Relaxed structures: Hf4C3N

In Hf4C3N, one C atom in 12 was replaced by B, O or Se. All runs used one cell of 32 atoms, in which the atoms and the lattice relaxed.

B substituting for C in Hf4C3N (Pm-3m), 1 in 12, relaxed in LDA (VASP):
{"group": "I4/mmm", "cell": {"a": 9.12, "c": 9.121}, "sites": [["B", "2a", 0, 0, 0], ["C", "2b", 0, 0, 0.5], ["C", "4c", 0, 0.5, 0], ["C", "16n", 0, 0.2504, 0.2505], ["Hf", "4d", 0, 0.5, 0.25], ["Hf", "4e", 0, 0, 0.2532], ["Hf", "8f", 0.25, 0.25, 0.25], ["Hf", "8i", 0, 0.2529, 0], ["Hf", "8j", 0, 0.2502, 0.5], ["N", "8h", 0.2493, 0.2493, 0.5]]}

O substituting for C in Hf4C3N (Pm-3m), 1 in 12, relaxed in LDA (VASP):
{"group": "I4/mmm", "cell": {"a": 9.092, "c": 9.088}, "sites": [["C", "2b", 0, 0, 0.5], ["C", "4c", 0, 0.5, 0], ["C", "16n", 0, 0.2488, 0.2483], ["Hf", "4d", 0, 0.5, 0.25], ["Hf", "4e", 0, 0, 0.2547], ["Hf", "8f", 0.25, 0.25, 0.25], ["Hf", "8i", 0, 0.257, 0], ["Hf", "8j", 0, 0.2495, 0.5], ["N", "8h", 0.2483, 0.2483, 0], ["O", "2a", 0, 0, 0]]}

Se substituting for C in Hf4C3N (Pm-3m), 1 in 12, relaxed in LDA (VASP):
{"group": "I4/mmm", "cell": {"a": 9.21, "c": 9.206}, "sites": [["C", "2b", 0, 0, 0.5], ["C", "4c", 0, 0.5, 0], ["C", "16n", 0, 0.2502, 0.2502], ["Hf", "4d", 0, 0.5, 0.25], ["Hf", "4e", 0, 0, 0.2677], ["Hf", "8f", 0.25, 0.25, 0.25], ["Hf", "8i", 0, 0.2689, 0], ["Hf", "8j", 0, 0.2503, 0.5], ["N", "8h", 0.25, 0.25, 0], ["Se", "2a", 0, 0, 0]]}
